Relaxed structures: Hf2TiN

In Hf2TiN, every Ti atom was replaced by Si, Cr, Zr or Ru. Each began in the structure of Hf2TiN, and the atoms and the lattice relaxed within its symmetry.

Hf2TiN (Immm), relaxed in LDA (VASP):
{"group": "Immm", "cell": {"a": 3.204, "b": 4.05, "c": 9.543}, "sites": [["Hf", "4i", 0, 0, 0.3442], ["N", "2d", 0, 0.5, 0], ["Ti", "2a", 0, 0, 0]]}

Hf2TiN (Immm), relaxed in HSE06 (our DFT code):
{"group": "Immm", "cell": {"a": 3.278, "b": 4.059, "c": 9.738}, "sites": [["Hf", "4i", 0, 0, 0.345], ["N", "2d", 0, 0.5, 0], ["Ti", "2a", 0, 0, 0]]}

Hf2SiN (Immm), unstable to distortion according to a learned potential, relaxed in LDA (VASP):
{"group": "Immm", "cell": {"a": 3.221, "b": 3.739, "c": 9.657}, "sites": [["Hf", "4i", 0, 0, 0.3435], ["N", "2d", 0, 0.5, 0], ["Si", "2a", 0, 0, 0]]}

Hf2SiN (Immm), unstable to distortion according to a learned potential, relaxed in r2SCAN (our DFT code):
{"group": "Immm", "cell": {"a": 3.231, "b": 3.664, "c": 10.254}, "sites": [["Hf", "4i", 0, 0, 0.3436], ["N", "2d", 0, 0.5, 0], ["Si", "2a", 0, 0, 0]]}

Hf2SiN (Immm), unstable to distortion according to a learned potential, relaxed in HSE06 (our DFT code):
{"group": "Immm", "cell": {"a": 3.235, "b": 3.663, "c": 10.262}, "sites": [["Hf", "4i", 0, 0, 0.3442], ["N", "2d", 0, 0.5, 0], ["Si", "2a", 0, 0, 0]]}

Hf2CrN (Immm), spin-polarized, relaxed in LDA (VASP):
{"group": "Immm", "cell": {"a": 3.197, "b": 3.652, "c": 9.854}, "sites": [["Cr", "2a", 0, 0, 0], ["Hf", "4i", 0, 0, 0.3462], ["N", "2d", 0, 0.5, 0]]}

Hf2CrN (Immm), spin-polarized, relaxed in r2SCAN (our DFT code) (doubtful):
{"group": "Immm", "cell": {"a": 3.228, "b": 3.72, "c": 10.12}, "sites": [["Cr", "2a", 0, 0, 0], ["Hf", "4i", 0, 0, 0.3461], ["N", "2d", 0, 0.5, 0]]}

Hf2CrN (Immm), spin-polarized, relaxed in HSE06 (our DFT code) (doubtful):
{"group": "Immm", "cell": {"a": 3.213, "b": 3.977, "c": 9.96}, "sites": [["Cr", "2a", 0, 0, 0], ["Hf", "4i", 0, 0, 0.3477], ["N", "2d", 0, 0.5, 0]]}

Hf2ZrN (Immm), relaxed in LDA (VASP):
{"group": "Immm", "cell": {"a": 3.162, "b": 4.562, "c": 9.296}, "sites": [["Hf", "4i", 0, 0, 0.3399], ["N", "2d", 0, 0.5, 0], ["Zr", "2a", 0, 0, 0]]}

Hf2ZrN (Immm), relaxed in r2SCAN (our DFT code):
{"group": "Immm", "cell": {"a": 3.241, "b": 4.608, "c": 9.466}, "sites": [["Hf", "4i", 0, 0, 0.3405], ["N", "2d", 0, 0.5, 0], ["Zr", "2a", 0, 0, 0]]}

Hf2ZrN (Immm), relaxed in HSE06 (our DFT code):
{"group": "Immm", "cell": {"a": 3.266, "b": 4.548, "c": 9.526}, "sites": [["Hf", "4i", 0, 0, 0.3421], ["N", "2d", 0, 0.5, 0], ["Zr", "2a", 0, 0, 0]]}

Hf2RuN (Immm), unstable to distortion according to a learned potential, relaxed in LDA (VASP):
{"group": "Immm", "cell": {"a": 3.125, "b": 4.038, "c": 9.414}, "sites": [["Hf", "4i", 0, 0, 0.3449], ["N", "2d", 0, 0.5, 0], ["Ru", "2a", 0, 0, 0]]}

Hf2RuN (Immm), unstable to distortion according to a learned potential, relaxed in r2SCAN (our DFT code):
{"group": "Immm", "cell": {"a": 3.166, "b": 4.091, "c": 9.65}, "sites": [["Hf", "4i", 0, 0, 0.3468], ["N", "2d", 0, 0.5, 0], ["Ru", "2a", 0, 0, 0]]}

Hf2RuN (Immm), unstable to distortion according to a learned potential, relaxed in HSE06 (our DFT code):
{"group": "Immm", "cell": {"a": 3.162, "b": 4.092, "c": 9.692}, "sites": [["Hf", "4i", 0, 0, 0.3491], ["N", "2d", 0, 0.5, 0], ["Ru", "2a", 0, 0, 0]]}

Hf2CrN (Immm), held on the lattice of Hf2TiN, spin-polarized, relaxed in PBEsol (our DFT code):
{"group": "Immm", "cell": {"a": 3.238, "b": 4.076, "c": 9.632}, "sites": [["Cr", "2a", 0, 0, 0], ["Hf", "4i", 0, 0, 0.3465], ["N", "2d", 0, 0.5, 0]]}

Hf2CrN (Immm), held on the lattice of Hf2TiN, spin-polarized, relaxed in LDA (VASP):
{"group": "Immm", "cell": {"a": 3.204, "b": 4.05, "c": 9.544}, "sites": [["Cr", "2a", 0, 0, 0], ["Hf", "4i", 0, 0, 0.3465], ["N", "2d", 0, 0.5, 0]]}

Hf2CrN (Immm), held on the lattice of Hf2TiN, spin-polarized, relaxed in r2SCAN (our DFT code):
{"group": "Immm", "cell": {"a": 3.266, "b": 4.088, "c": 9.721}, "sites": [["Cr", "2a", 0, 0, 0], ["Hf", "4i", 0, 0, 0.3464], ["N", "2d", 0, 0.5, 0]]}

Hf2CrN (Immm), held on the lattice of Hf2TiN, spin-polarized, relaxed in HSE06 (our DFT code):
{"group": "Immm", "cell": {"a": 3.278, "b": 4.058, "c": 9.739}, "sites": [["Cr", "2a", 0, 0, 0], ["Hf", "4i", 0, 0, 0.3469], ["N", "2d", 0, 0.5, 0]]}
